Relaxed structures: K2TiWN4

One point defect at a time was put into K2TiWN4: Ti-on-K antisite (site 1 of 2); Ti vacancy; Cu interstitial. The perfect cell has 40 atoms. Its lattice was held, and the atoms relaxed.

A neutral Ti-on-K antisite (site 1 of 2) in K2TiWN4 (I-4), 40-atom cell, spin-polarized, relaxed in r2SCAN:
{"group": "I-4", "cell": {"a": 12.858, "c": 8.403}, "sites": [["K", "2c", 0, 0.5, 0.25], ["K", "8g", 0.096, 0.2995, 0.4957], ["K", "8g", 0.098, 0.798, 0.7521], ["N", "8g", 0.0093, 0.1794, 0.0937], ["N", "8g", 0.0096, 0.3828, 0.8803], ["N", "8g", 0.0854, 0.0942, 0.6207], ["N", "8g", 0.114, 0.6763, 0.3431], ["N", "8g", 0.1884, 0.2288, 0.8754], ["Ti", "2a", 0, 0, 0], ["Ti", "2b", 0, 0, 0.5], ["Ti", "8g", 0.0945, 0.2964, 0.0106], ["W", "2d", 0, 0.5, 0.75], ["W", "8g", 0.1049, 0.8041, 0.2375]]}

A neutral Ti-on-K antisite (site 1 of 2) in K2TiWN4 (I-4), 40-atom cell, spin-polarized, relaxed in PBEsol:
{"group": "I-4", "cell": {"a": 12.77, "c": 8.417}, "sites": [["K", "2c", 0, 0.5, 0.25], ["K", "8g", 0.0953, 0.2988, 0.4939], ["K", "8g", 0.0973, 0.7983, 0.7551], ["N", "8g", 0.0094, 0.3824, 0.8812], ["N", "8g", 0.0098, 0.1747, 0.0903], ["N", "8g", 0.0852, 0.0948, 0.6208], ["N", "8g", 0.1146, 0.6755, 0.3393], ["N", "8g", 0.1886, 0.2301, 0.8775], ["Ti", "2a", 0, 0, 0], ["Ti", "2b", 0, 0, 0.5], ["Ti", "8g", 0.0936, 0.2959, 0.0131], ["W", "2d", 0, 0.5, 0.75], ["W", "8g", 0.1052, 0.805, 0.2349]]}

A neutral Ti vacancy in K2TiWN4 (I-4), 40-atom cell, spin-polarized, relaxed in r2SCAN:
{"group": "I-4", "cell": {"a": 12.858, "c": 8.403}, "sites": [["K", "2a", 0, 0, 0], ["K", "2c", 0, 0.5, 0.25], ["K", "8g", 0.0966, 0.8249, 0.7017], ["K", "8g", 0.1009, 0.3072, 0.5099], ["N", "8g", 0.0048, 0.3798, 0.8724], ["N", "8g", 0.0174, 0.2047, 0.1251], ["N", "8g", 0.0949, 0.1087, 0.6219], ["N", "8g", 0.106, 0.6704, 0.371], ["N", "8g", 0.1943, 0.2269, 0.8666], ["Ti", "8g", 0.0962, 0.2999, 0], ["W", "2d", 0, 0.5, 0.75], ["W", "8g", 0.1041, 0.7914, 0.2474]]}

A neutral Ti vacancy in K2TiWN4 (I-4), 40-atom cell, spin-polarized, relaxed in PBEsol:
{"group": "I-4", "cell": {"a": 12.77, "c": 8.417}, "sites": [["K", "2a", 0, 0, 0], ["K", "2c", 0, 0.5, 0.25], ["K", "8g", 0.0971, 0.8462, 0.6807], ["K", "8g", 0.105, 0.306, 0.5403], ["N", "8g", 0.0094, 0.3785, 0.869], ["N", "8g", 0.0178, 0.2057, 0.1125], ["N", "8g", 0.0989, 0.0996, 0.6343], ["N", "8g", 0.1001, 0.6711, 0.3741], ["N", "8g", 0.2045, 0.23, 0.873], ["Ti", "8g", 0.1023, 0.3005, 0.9969], ["W", "2d", 0, 0.5, 0.75], ["W", "8g", 0.103, 0.7881, 0.2398]]}

A neutral Cu interstitial in K2TiWN4 (I-4), 40-atom cell, relaxed in r2SCAN:
41
Lattice="0 0 -8.4027 2.875 8.6251 -4.2013 8.6251 -2.875 4.2013" pbc="T T T"
W 2.87 5.717 -10.562
N 3.449 4.35 -9.445
Ti 2.865 2.842 -8.454
K 5.71 5.704 -8.482
K 0.215 0.104 -7.885
N 1.269 3.357 -7.552
N 7.222 3.425 -7.381
N 4.311 2.338 -7.301
N 4.071 7.89 -7.227
K 8.538 5.727 -6.351
K 3.034 0.014 -6.295
W 5.813 2.817 -6.304
K 2.953 5.069 -6.101
N 10.873 4.366 -5.485
N 5.166 -1.502 -5.281
N 6.364 1.366 -5.279
N 0.699 1.514 -5.263
N 5.28 4.177 -5.174
N 6.37 7.152 -5.23
Ti 5.716 -0.058 -4.187
K 8.689 2.876 -4.212
Ti 5.807 5.68 -4.149
K 2.909 2.727 -4.001
N 4.096 0.402 -3.28
N 4.329 6.278 -3.144
N 7.071 -0.615 -2.966
N 7.189 5.013 -2.996
W 2.777 -0.142 -2.103
W 8.601 0.013 -2.118
K 5.747 2.788 -2.132
W 8.64 5.737 -2.12
Cu 11.083 4.904 -2.032
N 8.12 1.536 -1.175
N 2.351 1.355 -1.114
N 9.526 4.412 -1.049
Ti 8.582 -2.852 -0.156
K 5.76 0.027 -0.103
Ti 8.729 2.911 -0.038
N 7.061 -2.275 0.875
N 10.143 2.156 0.964
K 8.628 -0.046 2.134

A neutral Cu interstitial in K2TiWN4 (I-4), 40-atom cell, relaxed in PBEsol:
41
Lattice="0 0 -8.4171 2.8555 8.5665 -4.2085 8.5665 -2.8555 4.2085" pbc="T T T"
W 2.848 5.676 -10.586
N 3.437 4.308 -9.472
Ti 2.843 2.823 -8.468
K 5.658 5.658 -8.502
K 0.203 0.092 -7.898
N 1.266 3.365 -7.563
N 7.18 3.418 -7.387
N 4.282 2.31 -7.321
N 4.046 7.818 -7.26
K 8.472 5.69 -6.372
K 3.02 0.017 -6.31
W 5.775 2.796 -6.314
K 2.928 5.046 -6.092
N 10.777 4.338 -5.499
N 5.106 -1.493 -5.279
N 6.333 1.347 -5.288
N 0.717 1.499 -5.286
N 5.228 4.147 -5.175
N 6.338 7.098 -5.235
Ti 5.676 -0.058 -4.189
K 8.633 2.865 -4.215
Ti 5.771 5.638 -4.153
K 2.882 2.7 -4.003
N 4.077 0.416 -3.265
N 4.309 6.251 -3.144
N 7.024 -0.626 -2.978
N 7.143 4.959 -3.002
W 2.751 -0.145 -2.103
W 8.545 0.017 -2.123
K 5.708 2.77 -2.137
Cu 11.006 4.904 -2.061
W 8.581 5.695 -2.114
N 8.044 1.53 -1.171
N 2.306 1.345 -1.109
N 9.488 4.38 -1.045
Ti 8.528 -2.832 -0.169
K 5.725 0.019 -0.109
Ti 8.67 2.896 -0.039
N 7.033 -2.255 0.893
N 10.077 2.124 0.949
K 8.569 -0.038 2.15
